GaAl4P2As3 (Imm2)

The starting structure is that of AlAs (F-43m), with 1/5 of the Al replaced by Ga and 2/5 of the As replaced by P in one ordered arrangement.

r2SCAN: meta-GGA DFT (our DFT code), gave the structure
G0W0@r2SCAN: many-body GW (VASP), at the r2SCAN geometry
PBEsol: plane-wave DFT (our DFT code), relaxed for itself

Computing times, on virtual CPUs of a shared AMD EPYC server
Method | k-points | One run
r2SCAN (our DFT code) | 7×7×7 | 2.9 min on 1 CPU
PBEsol (our DFT code) | 7×7×7 | 1.8 min on 1 CPU
r2SCAN+rVV10 (VASP) | 7×7×7 | not given
HSE06 (VASP) | 4×4×4 | not given
r2SCAN50 (VASP) | 4×4×4 | not given
G0W0@r2SCAN (VASP) | 4×4×4 | not given
evGW@r2SCAN (VASP) | 4×4×4 | not given
One run is the wall time to compute the 10-atom cell from scratch, at fixed geometry with those k-points, plus any analysis of its bands, orbitals and charges, which differs between methods.

The G0W0@r2SCAN gap is rough, as its basis and k-mesh aren't fully converged. The formation energy's elemental references include orthorhombic P.

The crystal is orthorhombic, Imm2 (No. 44), with a = 3.956 Å, b = 3.956 Å, c = 27.959 Å. Its sites are Al 2a (0, 0, 0.0012), 2a (0, 0, 0.5973), 2a (0, 0, 0.2001), 2a (0, 0, 0.3986); P 2b (0, 1/2, 0.0493), 2b (1/2, 0, 0.3508); Ga 2a (0, 0, 0.8028); As 2b (1/2, 0, 0.1488), 2b (0, 1/2, 0.2514), 2b (0, 1/2, 0.4499).

Band gap (eV): r2SCAN gives 1.76, G0W0@r2SCAN gives 2.12, PBEsol gives 1.31
Formation energy (eV/atom): r2SCAN gives −0.632, PBEsol gives −0.457
Volume per atom (Å³): r2SCAN gives 21.88, PBEsol gives 21.80
Bulk modulus (GPa): PBEsol gives 77

In r2SCAN the gap is indirect; the valence edge is mainly As p and P p. evGW@r2SCAN tends to overestimate gaps. The self-consistent evGW@r2SCAN in the program VASP gives a band gap of 2.13 eV. r2SCAN50 typically makes a semiconductor's gap 2.2 eV too wide. The hybrid r2SCAN50 in the program VASP disagrees on the band gap, giving 4.14 eV.

At 0 K, r2SCAN finds no imaginary vibration at the zone centre.